Computed properties of Cs4PCl (Pmc21)

The starting structure is that of Cs2Se (Pnma), with Se replaced by equal parts of P and Cl in one ordered arrangement.

Method
The geometry is from PBE (GPAW, 500 eV cutoff) under symmetry constraints. Single-point runs followed with the hybrid HSE06 (Quantum ESPRESSO) and r2SCAN+rVV10 (VASP). Values from the machine-learned potential PET-MAD-S 1.6 follow a separate relaxation.

Computing times, on virtual CPUs of a shared server
Method | k-points | One run
PBE (GPAW) | 5×3×4 | 5 min on 2 CPUs
r2SCAN+rVV10 (VASP) | 5×3×4 | not given
HSE06 (Quantum ESPRESSO) | 3×2×2 | not given
PET-MAD-S 1.6 | n/a | under 1 s on 1 CPU
One run is the wall time to compute the 12-atom cell from scratch, at fixed geometry with those k-points, plus any analysis of its bands, orbitals and charges, which differs between methods.

The HSE06 k-mesh misses a band edge, which was reached by a step of 0.14 eV along the PBE bands. The formation energy's elemental references include orthorhombic P.

Properties
Property | Method and value
Band gap (eV) | PBE gives 0.04, HSE06 gives 0.51, r2SCAN+rVV10 gives 0.20
Formation energy (eV/atom) | PBE gives −0.752, PET-MAD-S 1.6 gives −0.928
Volume per atom (Å³) | PBE gives 47.84, PET-MAD-S 1.6 gives 44.22
Bulk modulus (GPa) | PET-MAD-S 1.6 gives 10

Stability
At 0 K, PET-MAD-S 1.6 finds no imaginary vibration in a supercell of 48 atoms.

Structure
The crystal is orthorhombic (Pmc21). Its primitive cell in extended XYZ format, in Å:
12
Lattice="-5.8501 0 0 0 11.043 0 0 0 -8.8868" pbc="T T T"
P -2.925 9.16 -2.099
P -2.925 1.883 -6.542
Cl 0 7.069 -6.769
Cl 0 3.974 -2.326
Cs -2.925 6.448 -0.023
Cs -2.925 4.595 -4.466
Cs 0 9.932 -8.871
Cs 0 1.111 -4.428
Cs -2.925 1.51 -1.213
Cs -2.925 9.533 -5.657
Cs 0 3.536 -7.685
Cs 0 7.507 -3.242